Relaxed structures: W3MoO12

Biaxial strain was applied to W3MoO12 in the (100) plane. Positive strain is tensile. Indices refer to the conventional cell of the ordered crystal (Pmm2). On the tetragonal axes of the simpler crystal in which Mo and W aren't told apart, (100) is of the type {100}. The atoms and the rest of the lattice relaxed, so that the only stress is the imposed one.

W3MoO12 (Pmm2), -0.75% biaxial strain in the (100) plane, relaxed in PBEsol (VASP):
{"group": "Pmm2", "cell": {"a": 5.354, "b": 10.565, "c": 3.907}, "sites": [["Mo", "1b", 0, 0.5, 0.0706], ["O", "1a", 0, 0, 0.512], ["O", "1b", 0, 0.5, 0.5108], ["O", "2h", 0.5, 0.2512, 0.4859], ["O", "4i", 0.2489, 0.3759, 0.0004], ["O", "4i", 0.2501, 0.1254, 0.999], ["W", "1a", 0, 0, 0.0585], ["W", "2h", 0.5, 0.251, 0.9394]]}

W3MoO12 (Pmm2), +0.75% biaxial strain in the (100) plane, relaxed in PBEsol (VASP):
{"group": "Pmm2", "cell": {"a": 5.287, "b": 10.725, "c": 3.966}, "sites": [["Mo", "1b", 0, 0.5, 0.0728], ["O", "1a", 0, 0, 0.5083], ["O", "1b", 0, 0.5, 0.5059], ["O", "2h", 0.5, 0.2511, 0.49], ["O", "4i", 0.2491, 0.3758, 0.0005], ["O", "4i", 0.2501, 0.1254, 0.9993], ["W", "1a", 0, 0, 0.0629], ["W", "2h", 0.5, 0.2509, 0.9356]]}

W3MoO12 (Pmm2), +1.5% biaxial strain in the (100) plane, relaxed in PBEsol (VASP):
{"group": "Pmm2", "cell": {"a": 5.255, "b": 10.805, "c": 3.996}, "sites": [["Mo", "1b", 0, 0.5, 0.0736], ["O", "1a", 0, 0, 0.5061], ["O", "1b", 0, 0.5, 0.503], ["O", "2h", 0.5, 0.251, 0.4925], ["O", "4i", 0.2491, 0.3758, 0.0005], ["O", "4i", 0.2501, 0.1253, 0.9994], ["W", "1a", 0, 0, 0.0646], ["W", "2h", 0.5, 0.2508, 0.9341]]}

W3MoO12 (Pmm2), +1.5% biaxial strain in the (100) plane, other dimensions held, relaxed in PBEsol (VASP):
{"group": "Pmm2", "cell": {"a": 5.32, "b": 10.805, "c": 3.996}, "sites": [["Mo", "1b", 0, 0.5, 0.0701], ["O", "1a", 0, 0, 0.5034], ["O", "1b", 0, 0.5, 0.4998], ["O", "2h", 0.5, 0.2509, 0.4953], ["O", "4i", 0.2492, 0.3757, 0.0004], ["O", "4i", 0.25, 0.1253, 0.9995], ["W", "1a", 0, 0, 0.0615], ["W", "2h", 0.5, 0.2508, 0.9374]]}
